Relaxed structures: ZrRu2Sn

One point defect at a time was put into ZrRu2Sn: Sn vacancy; Ru-on-Sn antisite. The perfect cell has 32 atoms. Its lattice was held, and the atoms relaxed.

A neutral Sn vacancy in ZrRu2Sn (Fm-3m), 32-atom cell, relaxed in r2SCAN:
{"group": "Fm-3m", "cell": {"a": 12.868}, "sites": [["Ru", "32f", 0.1245, 0.1245, 0.1245], ["Ru", "32f", 0.1262, 0.1262, 0.3738], ["Sn", "4a", 0, 0, 0], ["Sn", "24d", 0, 0.25, 0.25], ["Zr", "8c", 0.25, 0.25, 0.25], ["Zr", "24e", 0, 0, 0.2552]]}

A neutral Sn vacancy in ZrRu2Sn (Fm-3m), 32-atom cell, relaxed in PBEsol:
{"group": "Fm-3m", "cell": {"a": 12.792}, "sites": [["Ru", "32f", 0.1246, 0.1246, 0.1246], ["Ru", "32f", 0.1256, 0.1256, 0.3744], ["Sn", "4a", 0, 0, 0], ["Sn", "24d", 0, 0.25, 0.25], ["Zr", "8c", 0.25, 0.25, 0.25], ["Zr", "24e", 0, 0, 0.2553]]}

A neutral Ru-on-Sn antisite in ZrRu2Sn (Fm-3m), 32-atom cell, relaxed in r2SCAN:
{"group": "Fm-3m", "cell": {"a": 12.868}, "sites": [["Ru", "4b", 0, 0, 0.5], ["Ru", "32f", 0.1234, 0.1234, 0.3766], ["Ru", "32f", 0.1256, 0.1256, 0.1256], ["Sn", "4a", 0, 0, 0], ["Sn", "24d", 0, 0.25, 0.25], ["Zr", "8c", 0.25, 0.25, 0.25], ["Zr", "24e", 0, 0, 0.2529]]}

A neutral Ru-on-Sn antisite in ZrRu2Sn (Fm-3m), 32-atom cell, relaxed in PBEsol:
{"group": "Fm-3m", "cell": {"a": 12.792}, "sites": [["Ru", "4b", 0, 0, 0.5], ["Ru", "32f", 0.1234, 0.1234, 0.3766], ["Ru", "32f", 0.1256, 0.1256, 0.1256], ["Sn", "4a", 0, 0, 0], ["Sn", "24d", 0, 0.25, 0.25], ["Zr", "8c", 0.25, 0.25, 0.25], ["Zr", "24e", 0, 0, 0.253]]}
